Crystal record: LiCuSe (P63/mmc)

LiCuSe was built from KCuSe (P63/mmc) by replacing K by Tl, then replacing Tl by Na, then replacing Na by Li.

How was it computed?
Structure relaxed by PBEsol in the program VASP. Also run on that structure: the hybrid HSE06 (VASP). Relaxed separately: the machine-learned potential SevenNet-l3i5.

Computing times, on virtual CPUs of a shared Intel Xeon server
Method | k-points | One run
PBEsol (VASP) | 10×10×5 | not given
r2SCAN (GPAW) | 10×10×5 | 2 min on 2 CPUs
HSE06 (VASP) | 10×10×6 | not given
PBE0-1/3 (VASP) | 5×5×3 | not given
SevenNet-l3i5 | n/a | under 1 s on 1 CPU
One run is the wall time to compute the 6-atom cell from scratch, at fixed geometry with those k-points, plus any analysis of its bands, orbitals and charges, which differs between methods. HSE06 (VASP) takes its exact exchange from every second k-point along each axis. Semilocal runs correct the energies, forces and stresses of PBE0-1/3 (VASP) for a coarse k-mesh, and a single run's time leaves them out.

A machine-learned potential finds that this structure, once disturbed, distorts and gains at least 33 meV per atom.

Where are the atoms?
{"space_group": "P63/mmc (No. 194)", "abc_angstrom": [4.042, 4.042, 6.892], "angles": [90, 90, 120], "sites": [["Li", "2a", 0, 0, 0], ["Cu", "2c", 0.3333, 0.6667, 0.25], ["Se", "2d", 0.6667, 0.3333, 0.25]]}

What is known of its stability?
At 0 K, vdW-DF3-opt2 in the program Quantum ESPRESSO finds it unstable, with imaginary vibration at the zone centre (down to 66i cm⁻¹).

What does the calculation predict?
Property | PBEsol | HSE06 | SevenNet-l3i5
Band gap (eV) | 0.46 | 1.68 | n/a
Formation energy (eV/atom) | −0.619 | n/a | −0.599
Volume per atom (Å³) | 16.25 | n/a | 17.07
Bulk modulus (GPa) | 52 | n/a | n/a

In PBEsol the gap is direct; the valence edge is mainly Cu d and Se p. PBE0-1/3 typically makes a semiconductor's gap 1.1 eV too wide. The hybrid PBE0-1/3 in the program VASP disagrees on the band gap, giving 2.81 eV.